Crystal record: SrMgPd2Cd (I-4m2)

This crystal was built from SrMgPd2Zn (I-4m2) by replacing Zn by Cd.

Structure relaxed by r2SCAN in our DFT code. Relaxed separately: the hybrid HSE06 (our DFT code), PBEsol (our DFT code) and the machine-learned potential PET-MAD-S 1.6.

Computing times, on virtual CPUs of a shared AMD EPYC server
Method | k-points | One run
r2SCAN (our DFT code) | 9×9×9 | 61 s on 1 CPU
r2SCAN (VASP) | 9×9×9 | not given
PBEsol (our DFT code) | 9×9×9 | 35 s on 1 CPU
r2SCAN+SOC (our DFT code) | 9×9×9 | 2.3 min on 1 CPU
TM (VASP) | 9×9×9 | not given
HSE06 (our DFT code) | 7×7×7 | 60 s on 4 CPUs
PET-MAD-S 1.6 | n/a | under 1 s on 1 CPU
One run is the wall time to compute the 5-atom cell from scratch, at fixed geometry with those k-points, plus any analysis of its bands, orbitals and charges, which differs between methods.

r2SCAN: This metal's shear constants change too much with the k-mesh or smearing to give. HSE06 tends to make a metal's bands too wide and its moments too large, so a GGA is often nearer to measurement. The density of states is a broadened average over interpolated bands, and can be 20% or more from the value at the Fermi level itself.

The crystal is tetragonal (I-4m2). Its primitive cell in JSON:
{"lattice_angstrom": [[0.0, -4.3107, 0.0], [-4.3107, 0.0, 0.0], [2.1553, -2.1553, -6.0133]], "species": ["Mg", "Cd", "Sr", "Pd", "Pd"], "fractional": [[0.25, 0.25, 0.5], [0.75, 0.75, 0.5], [0.0, 0.0, 0.0], [0.3895, 0.6105, 0.221], [0.6105, 0.3895, 0.779]]}

Property | r2SCAN | HSE06 | PBEsol | PET-MAD-S 1.6
Formation energy (eV/atom) | −0.560 | −0.641 | −0.509 | −0.585
Volume per atom (Å³) | 22.35 | 22.74 | 21.78 | 22.18
Bulk modulus (GPa) | 66 | 60 | 68 | 65
Density of states at E_F (states/eV per atom) | 0.36 | 0.32 | 0.38 | n/a
Highest phonon at Γ (cm⁻¹) | n/a | 218 | 231 | 229

It has no band gap in r2SCAN. It has none in HSE06 either.

At 0 K, PBEsol finds no imaginary vibration at the zone centre.